Relaxed structures: Bi2RuFeO6

In Bi2RuFeO6, every Fe atom was replaced by Sc or Ni. Each began in the structure of Bi2RuFeO6, and the atoms and the lattice relaxed within its symmetry.

Bi2RuScO6 (P4/mmm), spin-polarized, unstable to distortion according to a learned potential, relaxed in r2SCAN (VASP):
{"group": "P4/mmm", "cell": {"a": 5.673, "c": 3.981}, "sites": [["Bi", "2f", 0, 0.5, 0], ["O", "1a", 0, 0, 0], ["O", "1c", 0.5, 0.5, 0], ["O", "4k", 0.2435, 0.2435, 0.5], ["Ru", "1b", 0, 0, 0.5], ["Sc", "1d", 0.5, 0.5, 0.5]]}

Bi2RuNiO6 (P4/mmm), spin-polarized, unstable to distortion according to a learned potential, relaxed in PBEsol (VASP) (doubtful):
{"group": "P4/mmm", "cell": {"a": 5.515, "c": 3.812}, "sites": [["Bi", "2f", 0, 0.5, 0], ["Ni", "1d", 0.5, 0.5, 0.5], ["O", "1a", 0, 0, 0], ["O", "1c", 0.5, 0.5, 0], ["O", "4k", 0.2514, 0.2514, 0.5], ["Ru", "1b", 0, 0, 0.5]]}

Bi2RuScO6 (P4/mmm), held on the lattice of Bi2RuFeO6, relaxed in r2SCAN (VASP):
{"group": "P4/mmm", "cell": {"a": 5.582, "c": 3.903}, "sites": [["Bi", "2f", 0, 0.5, 0], ["O", "1a", 0, 0, 0], ["O", "1c", 0.5, 0.5, 0], ["O", "4k", 0.2556, 0.2556, 0.5], ["Ru", "1d", 0.5, 0.5, 0.5], ["Sc", "1b", 0, 0, 0.5]]}

Bi2RuScO6 (P4/mmm), held on the lattice of Bi2RuFeO6, relaxed in PBEsol (VASP):
{"group": "P4/mmm", "cell": {"a": 5.554, "c": 3.839}, "sites": [["Bi", "2f", 0, 0.5, 0], ["O", "1a", 0, 0, 0], ["O", "1c", 0.5, 0.5, 0], ["O", "4k", 0.244, 0.244, 0.5], ["Ru", "1b", 0, 0, 0.5], ["Sc", "1d", 0.5, 0.5, 0.5]]}
